Orthorhombic Pb4SSe3 from first principles

Pb4SSe3 was derived from Ba4SSe3 (Cmmm) by replacing Ba by Pb.

VASP relaxed the cell in r2SCAN, with PBE PAW potentials (S, Se, Pb_d), a 520 eV cutoff, Gaussian smearing of 0.02 eV. A copy was also relaxed with the hybrid HSE06 (VASP), PBEsol (VASP) and the machine-learned potential PET-OMAD-S.

Computing times, on virtual CPUs of a shared Intel Xeon server
Method | k-points | One run
r2SCAN (VASP) | 3×3×5 | not given
r2SCAN (GPAW) | 3×3×5 | 2.7 min on 2 CPUs
PBEsol (VASP) | 3×3×5 | not given
r2SCAN+rVV10 (VASP) | 3×3×5 | not given
TM (VASP) | 3×3×5 | not given
M06-SX (VASP) | 2×2×4 | not given
HSE06 (VASP) | 2×2×4 | not given
PET-OMAD-S | n/a | under 1 s on 1 CPU
One run is the wall time to compute the 8-atom cell from scratch, at fixed geometry with those k-points, plus any analysis of its bands, orbitals and charges, which differs between methods. Semilocal runs correct the energies, forces and stresses of M06-SX (VASP) and HSE06 (VASP) for a coarse k-mesh, and a single run's time leaves them out.

Spin-orbit coupling is left out of the properties listed below, though the crystal holds Pb. The formation energy's elemental references include the S8 molecule. The HSE06 k-mesh is coarse, which can put its gap about 0.05 eV off.

Property | r2SCAN | HSE06 | PBEsol | PET-OMAD-S
Band gap (eV) | 0.61 | 0.77 | 0.11 | n/a
Formation energy (eV/atom) | −0.677 | −0.593 | −0.541 | −0.531
Volume per atom (Å³) | 28.74 | 28.63 | 27.70 | 27.75
Bulk modulus (GPa) | 53 | n/a | 56 | 49
Shear modulus (GPa) | 30 | n/a | 31 | 23
Debye temperature from elasticity (K) | 210 | n/a | 212 | 183
Highest TO phonon at Γ (cm⁻¹) | n/a | n/a | 177 | 166

In r2SCAN the gap is direct; the valence edge is mainly Se p and Pb s; the conduction edge is mainly Pb p.

The polar vibrations of monochalcogenides of Ge, Sn or Pb are sensitive to the pseudopotential, the basis and, with a narrow gap or none, the k-mesh. Under one functional, two programs can differ on them by tens of cm⁻¹, and even on whether the cell is stable, so a difference between methods needn't come from the functional. At 0 K, PBEsol finds no imaginary vibration at the zone centre.

data_Pb4SSe3
_symmetry_space_group_name_H-M 'Cmmm'
_symmetry_Int_Tables_number 65
_cell_length_a 8.658
_cell_length_b 12.261
_cell_length_c 4.332
_cell_angle_alpha 90
_cell_angle_beta 90
_cell_angle_gamma 90
loop_
_atom_site_label
_atom_site_fract_x
_atom_site_fract_y
_atom_site_fract_z
S1 0 0 0.5
Se1 0 0.5 0.5
Se2 0.25 0.25 0
Pb1 0.2439 0 0
Pb2 0 0.2467 0.5